Computed properties of La2TiScO6 (P4/mmm)

La2TiScO6 was derived from La2TiAlO6 (P4/mmm; itself made from LaAlO3 by substitution) by replacing Al by Sc.

The DFT code relaxed the cell in PBEsol, with the DFT code's soft PAW datasets, plane waves to 420 eV, Gaussian smearing of 0.1 eV. A copy was also relaxed with the machine-learned potential MACE-MPA-0.

Computing times, on virtual CPUs of a shared Intel Xeon (Granite Rapids) server
Method | k-points | One run
PBEsol | 9×9×4 | 54 s on 1 CPU
MACE-MPA-0 | n/a | under 1 s on 1 CPU
One run is the wall time to compute the 10-atom cell from scratch, at fixed geometry with those k-points, plus any analysis of its bands, orbitals and charges, which differs between methods.

A machine-learned potential finds that this structure, once disturbed, distorts and gains at least 121 meV per atom. The density of states is a broadened average over interpolated bands, and can be 20% or more from the value at the Fermi level itself.

The crystal is tetragonal (P4/mmm). Its primitive cell in extended XYZ format, in Å:
10
Lattice="3.9711 0 0 0 3.9711 0 0 0 7.9139" pbc="T T T"
O 1.986 0 0
O 0 1.986 0
O 0 0 2.035
O 1.986 0 3.957
O 0 1.986 3.957
O 0 0 5.879
Sc 0 0 0
Ti 0 0 3.957
La 1.986 1.986 1.987
La 1.986 1.986 5.927

Property | PBEsol | MACE-MPA-0
Formation energy (eV/atom) | −3.340 | n/a
Volume per atom (Å³) | 12.48 | 12.87
Density of states at E_F (states/eV per atom) | 0.44 | n/a

It has no band gap in PBEsol, and the states at the Fermi level are mainly Ti d and La f.

At 0 K, MACE-MPA-0 finds it unstable, with imaginary vibration at the zone centre (down to 114i cm⁻¹).